Nb3GaC (Cmcm)

The starting structure is a calculated one from the Open Quantum Materials Database.

Method
r2SCAN: meta-GGA DFT (VASP), gave the structure
PBEsol: plane-wave DFT (GPAW), relaxed for itself
PET-OMat-S: machine-learned potential, relaxed for itself

Computing times, on virtual CPUs of a shared Intel Xeon server
Method | k-points | One run
r2SCAN (VASP) | 10×10×4 | not given
PBEsol (GPAW) | 10×10×4 | 2.4 min on 8 CPUs
MS2 (GPAW) | 10×10×4 | 7 min on 8 CPUs
PET-OMat-S | n/a | under 1 s on 1 CPU
PBEsol+DMFT (w2dynamics) | 12×12×4 | not given
One run is the wall time to compute the 10-atom cell from scratch, at fixed geometry with those k-points, plus any analysis of its bands, orbitals and charges, which differs between methods. DMFT's k-points and times are for primitive cells, which can have fewer atoms, and one run covers its bands and all the iterations of its loop.

The formation energy's elemental references include diamond-cubic C. Optical values are for the mean permittivity over polarisations, from direct transitions, broadened by 0.1 eV or more, and lack excitons, local fields and phonons. They have a k-mesh of their own (14×14×6), which can leave them a few per cent off. Free electrons have Gaussian fillings of 0.2 eV here, and an assumed damping of 0.1 eV. In tests on known metals, the reflectance of orange or red light was typically 5 points off, but up to 30 in coloured ones such as copper and gold. In tests on known crystals, the index and extinction at 193 nm were typically 0.1 off, and at times 0.6.

Structure
The crystal is orthorhombic (Cmcm). Its primitive cell in JSON:
{"lattice_angstrom": [[1.6448, -5.3638, 0.0], [1.6448, 5.3638, 0.0], [0.0, 0.0, 8.4188]], "species": ["C", "C", "Ga", "Ga", "Nb", "Nb", "Nb", "Nb", "Nb", "Nb"], "fractional": [[0.0, 0.0, 0.0], [0.0, 0.0, 0.5], [0.2555, 0.7445, 0.25], [0.7445, 0.2555, 0.75], [0.9495, 0.0505, 0.25], [0.0505, 0.9495, 0.75], [0.6317, 0.3683, 0.0511], [0.3683, 0.6317, 0.9489], [0.3683, 0.6317, 0.5511], [0.6317, 0.3683, 0.4489]]}

Stability
At 0 K, PET-OMat-S finds no imaginary vibration in a supercell of 80 atoms.

Properties
Property | Method and value
Formation energy (eV/atom) | r2SCAN gives −0.611, PBEsol gives −0.571, PET-OMat-S gives −0.509
Volume per atom (Å³) | r2SCAN gives 14.85, PBEsol gives 14.55, PET-OMat-S gives 15.14
Reflectance at 589 nm (%) | r2SCAN gives 53.4, PBEsol gives 51.0
Refractive index at 589 nm | r2SCAN gives 3.52, PBEsol gives 3.48
Extinction coefficient at 193 nm | r2SCAN gives 2.25, PBEsol gives 2.17

It has no band gap in r2SCAN, and the states at the Fermi level are mainly Nb d. Dynamical mean-field theory (PBEsol+DMFT in w2dynamics; U = 3 eV and J = 0.48 eV on Nb d) describes the paramagnet at 600 K. Such results depend on U and J. The paramagnet is a Fermi liquid. It has a mass enhancement of 1.1 and no large unscreened d moment.